Computed properties of TiRh2Zn (Pmmm)

TiRh2Zn was built from TaRh2Zn (Pmmm) by replacing Ta by Ti.

How was it computed?
Structure relaxed by r2SCAN in our DFT code. Relaxed separately: the hybrid HSE06 (our DFT code).

Computing times, on virtual CPUs of a shared AMD EPYC server
Method | k-points | One run
r2SCAN (our DFT code) | 13×11×7 | 52 s on 1 CPU
r2SCAN+SOC (our DFT code) | 13×11×7 | 1.9 min on 1 CPU
r2SCAN-L (VASP) | 13×11×7 | not given
HSE06 (our DFT code) | 12×10×7 | 59 s on 4 CPUs
One run is the wall time to compute the 4-atom cell from scratch, at fixed geometry with those k-points, plus any analysis of its bands, orbitals and charges, which differs between methods.

To within 0.02 Å, the relaxed crystal has the higher symmetry P4/mmm. In a test of crystals so near a higher symmetry, about one in twenty had stopped over 1 meV per atom short of its minimum. The plasma energy is the unscreened one, from the bands' slopes on the Fermi surface, which was sampled on a fine grid of its own, and not on the k-mesh. It is not the plasmon's energy, which is shifted by transitions between bands. Among metals that have been measured, Drude fits to optical data mostly come within 10% of such values for simple and noble metals. They are up to about 40% lower for transition metals and their compounds, and lower still for strongly correlated ones. The mean over directions is a root mean square. The resistivity is only the part that phonons cause in a perfect, ordered crystal, by the Boltzmann equation with harmonic phonons and no thermal expansion. In tests, half of 74 compounds measured 1.1 to 2 times r2SCAN's value, or 1.2 to 2.1 times PBEsol's, in part from their defects. A quarter measured more, carbides often several times as much, and a few about a third less than was computed. The mean over directions is the inverse of the mean conductivity, and is near a polycrystal's value. HSE06 tends to make a metal's bands too wide and its moments too large, so a GGA is often nearer to measurement.

Where are the atoms?
The crystal is orthorhombic (Pmmm). Its primitive cell in extended XYZ format, in Å:
4
Lattice="3.0708 0 0 0 3.0763 0 0 0 5.9044" pbc="T T T"
Zn 0 0 2.952
Rh 1.535 1.538 1.463
Rh 1.535 1.538 4.441
Ti 0 0 0

What is known of its stability?
At 0 K, r2SCAN finds no imaginary vibration in a supercell of 128 atoms.

What does the calculation predict?
Property | r2SCAN | HSE06
Formation energy (eV/atom) | −0.817 | −0.971
Volume per atom (Å³) | 13.94 | 13.91
Resistivity from phonons at 300 K (mean over directions), in μΩ cm | 18.7 | n/a
Drude plasma energy (mean over directions), in eV | 2.43 | n/a

It has no band gap in r2SCAN, and the states at the Fermi level are mainly Rh d and Ti d. It has none in HSE06 either. The machine-learned potential MACE-MPA-0 has no result, as it relaxes the parent to another structure.